Computed properties of Sn2SiGe3Se12 (P1)

This crystal was derived from SnGe2Se6 (C2/c) by replacing 25% of the Ge by Si in an ordered pattern.

HSE06: hybrid DFT (VASP), gave the structure
r2SCAN: meta-GGA DFT (VASP), relaxed for itself
PET-MAD-S 1.6+D3(BJ): machine-learned potential, relaxed for itself

Computing times, on virtual CPUs of a shared AMD EPYC server
Method | k-points | One run
HSE06 (VASP) | 2×2×3 | 15 min on 16 CPUs
r2SCAN (VASP) | 3×3×4 | 4.4 min on 12 CPUs
M06-SX (VASP) | 2×2×2 | 7.4 min on 16 CPUs
PET-MAD-S 1.6+D3(BJ) | n/a | under 1 s on 1 CPU
One run is the wall time to compute the 18-atom cell from scratch, at fixed geometry with those k-points, plus any analysis of its bands, orbitals and charges, which differs between methods. Semilocal runs correct the energies, forces and stresses of HSE06 (VASP) for a coarse k-mesh, and a single run's time leaves them out.

The HSE06 k-mesh is coarse, which can put its gap about 0.05 eV off.

Property | HSE06 | r2SCAN | PET-MAD-S 1.6+D3(BJ)
Band gap (eV) | 2.17 | 1.54 | n/a
Formation energy (eV/atom) | −0.327 | −0.330 | −0.335
Volume per atom (Å³) | 29.35 | 28.91 | 27.66
Bulk modulus (GPa) | n/a | n/a | 23
Harmonic-mean electron mass (m_e) | n/a | 0.351 | n/a

In HSE06 the gap is indirect; the conduction edge is mainly Se p and Sn s. PBEsol in the program VASP disagrees on the harmonic-mean electron mass, giving 0.235 m_e.

At 0 K, PET-MAD-S 1.6+D3(BJ) finds no imaginary vibration in a supercell of 36 atoms.

The crystal is triclinic (P1). Its primitive cell in extended XYZ format, in Å:
18
Lattice="6.7919 -6.8682 -0.0674 6.7805 6.8575 -0.0331 -2.6784 0.0164 5.6915" pbc="T T T"
Si 8.769 -1.081 1.853
Ge 2.133 1.094 3.73
Ge 3.462 -1.112 0.881
Ge 7.428 1.102 4.693
Se -0.191 1.185 3.377
Se 11.008 -1.147 2.207
Se 9.752 1.263 5.045
Se 1.139 -1.193 0.511
Se 8.282 -2.945 0.622
Se 2.688 2.94 5.112
Se 4.009 -2.967 2.256
Se 6.842 2.963 3.333
Se 7.215 -0.964 3.5
Se 3.75 0.96 2.025
Se 2.401 -0.986 4.869
Se 8.489 0.898 0.716
Sn 6.121 -4.055 1.381
Sn 4.75 4.097 4.207